Relaxed structures: AlIn5Sb6

In AlIn5Sb6, every Sb atom was replaced by P or As. Each began in the structure of AlIn5Sb6, and the atoms and the lattice relaxed within its symmetry.

AlIn5P6 (P31m), relaxed in r2SCAN (VASP):
{"group": "P31m", "cell": {"a": 7.123, "c": 6.756}, "sites": [["Al", "1a", 0, 0, 0.9982], ["In", "2b", "1/3", "2/3", 0.9994], ["In", "3c", 0, 0.3272, 0.5003], ["P", "1a", 0, 0, 0.3505], ["P", "2b", "1/3", "2/3", 0.3777], ["P", "3c", 0, 0.3147, 0.8794]]}

AlIn5P6 (P31m), relaxed in PBEsol (VASP):
{"group": "P31m", "cell": {"a": 7.096, "c": 6.729}, "sites": [["Al", "1a", 0, 0, 0.002], ["In", "2b", "1/3", "2/3", 0.0007], ["In", "3c", 0, 0.6725, 0.4996], ["P", "1a", 0, 0, 0.6484], ["P", "2b", "1/3", "2/3", 0.6224], ["P", "3c", 0, 0.6843, 0.1207]]}

AlIn5As6 (P31m), relaxed in r2SCAN (VASP):
{"group": "P31m", "cell": {"a": 7.371, "c": 6.996}, "sites": [["Al", "1a", 0, 0, 0.0016], ["As", "1a", 0, 0, 0.6486], ["As", "2b", "1/3", "2/3", 0.6225], ["As", "3c", 0, 0.6845, 0.1209], ["In", "2b", "1/3", "2/3", 0.0007], ["In", "3c", 0, 0.6726, 0.4995]]}

AlIn5As6 (P31m), relaxed in PBEsol (VASP):
{"group": "P31m", "cell": {"a": 7.353, "c": 6.979}, "sites": [["Al", "1a", 0, 0, 0.9982], ["As", "1a", 0, 0, 0.3524], ["As", "2b", "1/3", "2/3", 0.3773], ["As", "3c", 0, 0.3165, 0.8789], ["In", "2b", "1/3", "2/3", 0.9993], ["In", "3c", 0, 0.3277, 0.5006]]}

AlIn5As6 (P31m), held on the lattice of AlIn5Sb6, relaxed in r2SCAN (VASP):
{"group": "P31m", "cell": {"a": 7.926, "c": 7.537}, "sites": [["Al", "1a", 0, 0, 0.9975], ["As", "1a", 0, 0, 0.3528], ["As", "2b", "1/3", "2/3", 0.3782], ["As", "3c", 0, 0.3151, 0.8791], ["In", "2b", "1/3", "2/3", 0.0012], ["In", "3c", 0, 0.3276, 0.4986]]}

AlIn5As6 (P31m), held on the lattice of AlIn5Sb6, relaxed in PBEsol (VASP):
{"group": "P31m", "cell": {"a": 7.888, "c": 7.501}, "sites": [["Al", "1a", 0, 0, 0.0024], ["As", "1a", 0, 0, 0.6461], ["As", "2b", "1/3", "2/3", 0.622], ["As", "3c", 0, 0.6838, 0.1212], ["In", "2b", "1/3", "2/3", 0.9991], ["In", "3c", 0, 0.6721, 0.5012]]}
